Relaxed structures: Ni2GeSi

In Ni2GeSi, every Ni atom was replaced by Co or Pt. Each began in the structure of Ni2GeSi, and the atoms and the lattice relaxed within its symmetry.

Ni2GeSi (P21/c), relaxed in r2SCAN (VASP):
{"group": "P2_1/c", "cell": {"a": 6.691, "b": 5.72, "c": 5.265, "beta": 90.03}, "sites": [["Ge", "4e", 0.3746, 0.0893, 0.6898], ["Ni", "4e", 0.1124, 0.1902, 0.9952], ["Ni", "4e", 0.3599, 0.6919, 0.507], ["Si", "4e", 0.1222, 0.5743, 0.8176]]}

Ni2GeSi (P21/c), relaxed in WC (SIESTA):
{"group": "P2_1/c", "cell": {"a": 6.688, "b": 5.696, "c": 5.304, "beta": 90.05}, "sites": [["Ge", "4e", 0.3754, 0.0918, 0.6872], ["Ni", "4e", 0.1114, 0.1877, 0.9931], ["Ni", "4e", 0.3584, 0.6882, 0.5091], ["Si", "4e", 0.1224, 0.5748, 0.8195]]}

Co2GeSi (P21/c), relaxed in PBE (VASP):
{"group": "P2_1/c", "cell": {"a": 6.269, "b": 6.006, "c": 5.301, "beta": 90.04}, "sites": [["Co", "4e", 0.102, 0.1993, 0.005], ["Co", "4e", 0.3467, 0.6994, 0.4949], ["Ge", "4e", 0.3761, 0.0824, 0.3035], ["Si", "4e", 0.1213, 0.5533, 0.1872]]}

Co2GeSi (P21/c), relaxed in r2SCAN (VASP):
{"group": "P2_1/c", "cell": {"a": 6.176, "b": 5.974, "c": 5.256, "beta": 90.06}, "sites": [["Co", "4e", 0.1036, 0.1999, 0.0044], ["Co", "4e", 0.3484, 0.7001, 0.4958], ["Ge", "4e", 0.3756, 0.0791, 0.3046], ["Si", "4e", 0.1213, 0.5537, 0.1875]]}

Co2GeSi (P21/c), relaxed in WC (SIESTA):
{"group": "P2_1/c", "cell": {"a": 6.213, "b": 5.947, "c": 5.279, "beta": 90.0}, "sites": [["Co", "4e", 0.1019, 0.1978, 0.0056], ["Co", "4e", 0.347, 0.6972, 0.4941], ["Ge", "4e", 0.3763, 0.0829, 0.3049], ["Si", "4e", 0.1219, 0.5532, 0.1856]]}

Pt2GeSi (P21/c), relaxed in r2SCAN (VASP):
{"group": "P2_1/c", "cell": {"a": 7.334, "b": 6.047, "c": 5.687, "beta": 90.04}, "sites": [["Ge", "4e", 0.3762, 0.0895, 0.3182], ["Pt", "4e", 0.1136, 0.1966, 0.9963], ["Pt", "4e", 0.361, 0.6924, 0.5039], ["Si", "4e", 0.1244, 0.581, 0.1849]]}

Pt2GeSi (P21/c), relaxed in WC (SIESTA):
{"group": "P2_1/c", "cell": {"a": 7.343, "b": 6.049, "c": 5.697, "beta": 90.04}, "sites": [["Ge", "4e", 0.3775, 0.0932, 0.6804], ["Pt", "4e", 0.1115, 0.1957, 0.9977], ["Pt", "4e", 0.3586, 0.6881, 0.5014], ["Si", "4e", 0.125, 0.5809, 0.8167]]}

Pt2GeSi (P21/c), held on the lattice of Ni2GeSi, relaxed in PBE (VASP):
{"group": "P2_1/c", "cell": {"a": 6.701, "b": 5.791, "c": 5.355, "beta": 90.04}, "sites": [["Ge", "4e", 0.3767, 0.0844, 0.6696], ["Pt", "4e", 0.1133, 0.1895, 0.9861], ["Pt", "4e", 0.3626, 0.6808, 0.5144], ["Si", "4e", 0.1259, 0.5725, 0.8299]]}

Pt2GeSi (P21/c), held on the lattice of Ni2GeSi, relaxed in r2SCAN (VASP):
{"group": "P2_1/c", "cell": {"a": 6.691, "b": 5.72, "c": 5.265, "beta": 90.03}, "sites": [["Ge", "4e", 0.3763, 0.0851, 0.669], ["Pt", "4e", 0.1147, 0.1887, 0.987], ["Pt", "4e", 0.3639, 0.6814, 0.5144], ["Si", "4e", 0.1255, 0.5744, 0.831]]}

Pt2GeSi (P21/c), held on the lattice of Ni2GeSi, relaxed in WC (SIESTA):
{"group": "P2_1/c", "cell": {"a": 6.686, "b": 5.697, "c": 5.304, "beta": 90.05}, "sites": [["Ge", "4e", 0.3767, 0.0868, 0.6672], ["Pt", "4e", 0.1137, 0.1879, 0.9842], ["Pt", "4e", 0.3629, 0.6789, 0.5166], ["Si", "4e", 0.1259, 0.5749, 0.8322]]}
